Relaxed structures: SrCaF4

In SrCaF4, every Sr atom was replaced by Sn or Pb. Each began in the structure of SrCaF4, and the atoms and the lattice relaxed within its symmetry.

SrCaF4 (P4/mmm), relaxed in r2SCAN (VASP):
{"group": "P4/mmm", "cell": {"a": 3.97, "c": 5.654}, "sites": [["Ca", "1d", 0.5, 0.5, 0.5], ["F", "4i", 0, 0.5, 0.2623], ["Sr", "1a", 0, 0, 0]]}

SrCaF4 (P4/mmm), relaxed in LDA (GPAW):
{"group": "P4/mmm", "cell": {"a": 3.873, "c": 5.522}, "sites": [["Ca", "1d", 0.5, 0.5, 0.5], ["F", "4i", 0, 0.5, 0.2631], ["Sr", "1a", 0, 0, 0]]}

SrCaF4 (P4/mmm), relaxed in SCAN+rVV10 (VASP):
{"group": "P4/mmm", "cell": {"a": 3.949, "c": 5.63}, "sites": [["Ca", "1d", 0.5, 0.5, 0.5], ["F", "4i", 0, 0.5, 0.2624], ["Sr", "1a", 0, 0, 0]]}

SnCaF4 (P4/mmm), unstable to distortion according to a learned potential, relaxed in r2SCAN (VASP):
{"group": "P4/mmm", "cell": {"a": 3.961, "c": 5.708}, "sites": [["Ca", "1d", 0.5, 0.5, 0.5], ["F", "4i", 0, 0.5, 0.2652], ["Sn", "1a", 0, 0, 0]]}

SnCaF4 (P4/mmm), unstable to distortion according to a learned potential, relaxed in PBEsol (Quantum ESPRESSO):
{"group": "P4/mmm", "cell": {"a": 3.945, "c": 5.676}, "sites": [["Ca", "1d", 0.5, 0.5, 0.5], ["F", "4i", 0, 0.5, 0.2654], ["Sn", "1a", 0, 0, 0]]}

SnCaF4 (P4/mmm), unstable to distortion according to a learned potential, relaxed in SCAN+rVV10 (VASP):
{"group": "P4/mmm", "cell": {"a": 3.938, "c": 5.691}, "sites": [["Ca", "1d", 0.5, 0.5, 0.5], ["F", "4i", 0, 0.5, 0.2655], ["Sn", "1a", 0, 0, 0]]}

PbCaF4 (P4/mmm), relaxed in r2SCAN (VASP):
{"group": "P4/mmm", "cell": {"a": 3.993, "c": 5.777}, "sites": [["Ca", "1d", 0.5, 0.5, 0.5], ["F", "4i", 0, 0.5, 0.2689], ["Pb", "1a", 0, 0, 0]]}

PbCaF4 (P4/mmm), relaxed in PBEsol (Quantum ESPRESSO):
{"group": "P4/mmm", "cell": {"a": 3.976, "c": 5.744}, "sites": [["Ca", "1d", 0.5, 0.5, 0.5], ["F", "4i", 0, 0.5, 0.269], ["Pb", "1a", 0, 0, 0]]}

PbCaF4 (P4/mmm), relaxed in LDA (GPAW):
{"group": "P4/mmm", "cell": {"a": 3.898, "c": 5.655}, "sites": [["Ca", "1d", 0.5, 0.5, 0.5], ["F", "4i", 0, 0.5, 0.2702], ["Pb", "1a", 0, 0, 0]]}

PbCaF4 (P4/mmm), relaxed in SCAN+rVV10 (VASP):
{"group": "P4/mmm", "cell": {"a": 3.97, "c": 5.751}, "sites": [["Ca", "1d", 0.5, 0.5, 0.5], ["F", "4i", 0, 0.5, 0.2691], ["Pb", "1a", 0, 0, 0]]}
